TiVMo (P3m1)

This crystal was derived from TiWMo (P3m1; itself made from Ti by substitution) by replacing W by V.

Method
Structure relaxed by PBEsol in the program GPAW. Relaxed separately: the machine-learned potential MACE-MPA-0.

Computing times, on virtual CPUs of a shared Intel Xeon server
Method | k-points | One run
PBEsol (GPAW) | 14×14×6 | 1.7 min on 2 CPUs
r2SCAN (VASP) | 14×14×6 | not given
MACE-MPA-0 | n/a | under 1 s on 1 CPU
One run is the wall time to compute the 3-atom cell from scratch, at fixed geometry with those k-points, plus any analysis of its bands, orbitals and charges, which differs between methods.

A machine-learned potential finds that this structure, once disturbed, distorts and gains at least 214 meV per atom. The Fermi velocity is from interpolated bands, which at times puts it 10 to 20% too low. The density of states is a broadened average over interpolated bands, and can be 20% or more from the value at the Fermi level itself.

Structure
The crystal is trigonal (P3m1). Its primitive cell in extended XYZ format, in Å:
3
Lattice="2.9571 0 0 -1.4786 2.5609 0 0 0 6.0097" pbc="T T T"
Ti 0 1.707 1.987
Mo 0 0 5.922
V 1.479 0.854 4.111

Stability
At 0 K, MACE-MPA-0 finds it unstable against strain. In PBEsol it is unstable against its elements.

Properties
Method | Formation energy (eV/atom) | Volume per atom (Å³) | Density of states at E_F (states/eV per atom) | Mean Fermi velocity (10⁵ m/s)
PBEsol | 0.196 | 15.17 | 1.26 | 3.0
MACE-MPA-0 | 0.171 | 15.69 | n/a | n/a

It has no band gap in PBEsol, and the states at the Fermi level are mainly V d, Ti d and Mo d.